Relaxed structures: HfTi2Si3C6

One point defect at a time was put into HfTi2Si3C6: Si vacancy; Ti vacancy; Hf-on-Ti antisite. The perfect cell has 36 atoms. Its lattice was held, and the atoms relaxed.

HfTi2Si3C6 (P31m), relaxed in r2SCAN (VASP):
{"group": "P31m", "cell": {"a": 5.675, "c": 5.207}, "sites": [["C", "1a", 0, 0, 0.9149], ["C", "2b", "1/3", "2/3", 0.8953], ["C", "3c", 0, 0.6494, 0.3594], ["Hf", "1a", 0, 0, 0.4843], ["Si", "3c", 0, 0.6615, 0.0011], ["Ti", "2b", "1/3", "2/3", 0.4893]]}

A neutral Si vacancy in HfTi2Si3C6 (P31m), 36-atom cell, relaxed in r2SCAN (VASP):
35
Lattice="4.9149 2.8376 5.207 4.9149 -2.8376 -5.207 0 5.6752 -5.207" pbc="T T T"
C 3.331 3.751 -8.542
C 3.269 1.89 -5.77
C 4.534 4.935 -5.841
C 8.572 4.935 -5.841
C 4.93 -0.961 -5.723
C 6.553 1.503 -5.701
C 1.638 4.747 -5.593
Si 4.852 0.913 -5.182
Si 3.268 3.739 -5.157
C 6.553 3.886 -3.389
C 6.553 -1.779 -3.281
C 4.799 0.906 -3.338
C 1.638 1.022 -3.338
C 3.35 3.716 -3.317
C 9.756 3.716 -3.317
C 4.86 6.589 -3.335
Hf 6.553 1.909 -2.778
Ti 4.889 -0.933 -2.664
Hf 1.638 4.735 -2.654
Ti 4.942 4.718 -2.718
Ti 8.165 4.718 -2.718
Ti 3.257 1.88 -2.622
C 4.923 4.727 -0.563
C 3.261 1.876 -0.516
C 6.553 1.89 -0.498
Si 4.899 0.971 0.031
Si 8.208 0.971 0.031
Si 3.339 3.75 0.025
Si 6.553 3.801 -0.017
Si 1.638 0.977 0.061
Si 4.923 6.577 0.05
C 3.392 3.744 1.869
Ti 3.302 1.904 2.543
Hf 6.553 1.9 2.604
Ti 4.934 4.718 2.585

A neutral Si vacancy in HfTi2Si3C6 (P31m), 36-atom cell, relaxed in PBE (VASP):
35
Lattice="4.9321 2.8476 5.2319 4.9321 -2.8476 -5.2319 0 5.6951 -5.2319" pbc="T T T"
C 3.345 3.759 -8.584
C 4.548 4.954 -5.883
C 8.605 4.954 -5.883
C 4.946 -0.963 -5.751
C 3.279 1.896 -5.794
C 6.576 1.512 -5.736
C 1.644 4.761 -5.612
Si 4.87 0.916 -5.213
Si 3.281 3.754 -5.185
C 4.816 0.909 -3.356
C 6.576 3.904 -3.391
C 4.875 6.606 -3.352
C 6.576 -1.781 -3.301
C 1.644 1.028 -3.35
C 3.369 3.726 -3.332
C 9.783 3.726 -3.332
Hf 6.576 1.916 -2.779
Ti 4.906 -0.937 -2.678
Ti 4.959 4.735 -2.72
Ti 8.193 4.735 -2.72
Hf 1.644 4.752 -2.671
Ti 3.27 1.885 -2.632
C 4.941 4.744 -0.563
C 3.275 1.885 -0.519
C 6.576 1.897 -0.493
Si 4.914 0.973 0.027
Si 8.239 0.973 0.027
Si 3.35 3.763 0.019
Si 6.576 3.815 -0.017
Si 4.939 6.602 0.047
Si 1.644 0.982 0.054
C 3.404 3.757 1.876
Ti 3.314 1.911 2.554
Hf 6.576 1.905 2.622
Ti 4.95 4.733 2.6

A neutral Ti vacancy in HfTi2Si3C6 (P31m), 36-atom cell, spin-polarized, relaxed in r2SCAN (VASP):
{"group": "R3", "cell": {"a": 9.83, "c": 15.621}, "sites": [["C", "3a", 0, 0, 0.0714], ["C", "3a", 0, 0, 0.4249], ["C", "3a", 0, 0, 0.7438], ["C", "9b", 0, 0.3346, 0.0761], ["C", "9b", 0.0008, 0.6657, 0.7489], ["C", "9b", 0.0865, 0.2035, 0.2291], ["C", "9b", 0.1009, 0.2177, 0.8966], ["C", "9b", 0.1046, 0.218, 0.5657], ["Hf", "9b", 0.0003, 0.6781, 0.2718], ["Si", "9b", 0.1036, 0.2157, 0.1106], ["Si", "9b", 0.1085, 0.2211, 0.7771], ["Si", "9b", 0.1096, 0.5532, 0.1128], ["Ti", "3a", 0, 0, 0.6087], ["Ti", "3a", 0, 0, 0.9381], ["Ti", "9b", 0.0028, 0.3347, 0.9408]]}

A neutral Ti vacancy in HfTi2Si3C6 (P31m), 36-atom cell, spin-polarized, relaxed in PBE (VASP):
{"group": "R3", "cell": {"a": 9.864, "c": 15.696}, "sites": [["C", "3a", 0, 0, 0.0926], ["C", "3a", 0, 0, 0.4102], ["C", "3a", 0, 0, 0.7382], ["C", "9b", 0, 0.3348, 0.7428], ["C", "9b", 0.001, 0.6687, 0.749], ["C", "9b", 0.0853, 0.2042, 0.8959], ["C", "9b", 0.1001, 0.2173, 0.5631], ["C", "9b", 0.1054, 0.2178, 0.2323], ["Hf", "9b", 0.0002, 0.6792, 0.9385], ["Si", "9b", 0.1034, 0.216, 0.7773], ["Si", "9b", 0.1085, 0.221, 0.4434], ["Si", "9b", 0.1094, 0.5532, 0.7793], ["Ti", "3a", 0, 0, 0.2753], ["Ti", "3a", 0, 0, 0.6052], ["Ti", "9b", 0.0017, 0.3341, 0.6075]]}

A neutral Hf-on-Ti antisite in HfTi2Si3C6 (P31m), 36-atom cell, relaxed in r2SCAN (VASP):
{"group": "R3", "cell": {"a": 9.83, "c": 15.621}, "sites": [["C", "3a", 0, 0, 0.0778], ["C", "3a", 0, 0, 0.4147], ["C", "3a", 0, 0, 0.7419], ["C", "9b", 0.0002, 0.3343, 0.0758], ["C", "9b", 0.0012, 0.6673, 0.4157], ["C", "9b", 0.0987, 0.2158, 0.8971], ["C", "9b", 0.1005, 0.2174, 0.5648], ["C", "9b", 0.1058, 0.2269, 0.2291], ["Hf", "3a", 0, 0, 0.2748], ["Hf", "9b", 0.0027, 0.6684, 0.6063], ["Si", "9b", 0.1071, 0.2199, 0.7778], ["Si", "9b", 0.1085, 0.2219, 0.446], ["Si", "9b", 0.1092, 0.2229, 0.1107], ["Ti", "3a", 0, 0, 0.6061], ["Ti", "3a", 0, 0, 0.9414], ["Ti", "9b", 0.0005, 0.335, 0.2743]]}

A neutral Hf-on-Ti antisite in HfTi2Si3C6 (P31m), 36-atom cell, relaxed in PBE (VASP):
{"group": "R3", "cell": {"a": 9.864, "c": 15.696}, "sites": [["C", "3a", 0, 0, 0.0815], ["C", "3a", 0, 0, 0.4086], ["C", "3a", 0, 0, 0.7444], ["C", "9b", 0.0002, 0.3343, 0.7424], ["C", "9b", 0.0012, 0.6674, 0.0826], ["C", "9b", 0.0981, 0.2156, 0.5638], ["C", "9b", 0.0999, 0.2171, 0.2316], ["C", "9b", 0.1056, 0.2272, 0.8956], ["Hf", "3a", 0, 0, 0.9416], ["Hf", "9b", 0.0029, 0.6685, 0.2731], ["Si", "9b", 0.1071, 0.2198, 0.4443], ["Si", "9b", 0.1085, 0.222, 0.1126], ["Si", "9b", 0.1091, 0.2229, 0.7771], ["Ti", "3a", 0, 0, 0.2731], ["Ti", "3a", 0, 0, 0.6082], ["Ti", "9b", 0.0004, 0.335, 0.9411]]}
